Crystal record: Ti2Rh2GaAl (P-6m2)

The starting structure is a calculated one from the Open Quantum Materials Database.

How was it computed?
Structure relaxed by r2SCAN in our DFT code. Relaxed separately: the hybrid HSE06 (our DFT code) and PBEsol (our DFT code).

Computing times, on virtual CPUs of a shared AMD EPYC server
Method | k-points | One run
r2SCAN (our DFT code) | 9×9×7 | 40 s on 1 CPU
r2SCAN (VASP) | 9×9×7 | not given
PBEsol (our DFT code) | 9×9×7 | 25 s on 1 CPU
LAK (VASP) | 9×9×7 | not given
HSE06 (our DFT code) | 7×7×6 | 68 s on 2 CPUs
RPA@r2SCAN (VASP) | n/a | not given
One run is the wall time to compute the 6-atom cell from scratch, at fixed geometry with those k-points, plus any analysis of its bands, orbitals and charges, which differs between methods. The RPA's time for a cell covers about twenty starts of its program, on the primitive cell and several k-meshes, which count as one run.

A machine-learned potential finds that this structure, once disturbed, distorts and gains at least 15 meV per atom. HSE06 tends to make a metal's bands too wide and its moments too large, so a GGA is often nearer to measurement. The density of states is a broadened average over interpolated bands, and can be 20% or more from the value at the Fermi level itself.

Where are the atoms?
The crystal is hexagonal (P-6m2). Its primitive cell in extended XYZ format, in Å:
6
Lattice="4.3917 0 0 -2.1959 3.8034 0 0 0 5.2328" pbc="T T T"
Al 2.196 1.268 0
Ti 0 0 1.322
Ti 0 0 3.911
Ga 0 2.536 2.616
Rh 0 2.536 0
Rh 2.196 1.268 2.616

What does the calculation predict?
Property | r2SCAN | HSE06 | PBEsol
Formation energy (eV/atom) | −0.807 | −0.895 | −0.774
Volume per atom (Å³) | 14.57 | 14.48 | 14.33
Bulk modulus (GPa) | n/a | n/a | 178
Density of states at E_F (states/eV per atom) | 0.60 | 0.47 | 0.64
Shear modulus (GPa) | n/a | n/a | 58
Debye temperature from elasticity (K) | n/a | n/a | 378

It has no band gap in r2SCAN, and the states at the Fermi level are mainly Ti d and Rh d. It has none in HSE06 either. The machine-learned potential MACE-MPA-0 disagrees on the shear modulus, giving 40 GPa.

What is known of its stability?
At 0 K, PBEsol finds no imaginary vibration at the zone centre, though the machine-learned potential MACE-MPA-0 finds it unstable, with imaginary vibration at the zone centre (down to 96i cm⁻¹). The RPA's numerical error is about 5 meV per atom in a crystal with a clear gap and 15 in one without, or at times three times that, so it doesn't resolve smaller differences. In RPA@r2SCAN (VASP), at the r2SCAN geometry, this crystal's formation energy from the elements is −0.756 eV/atom.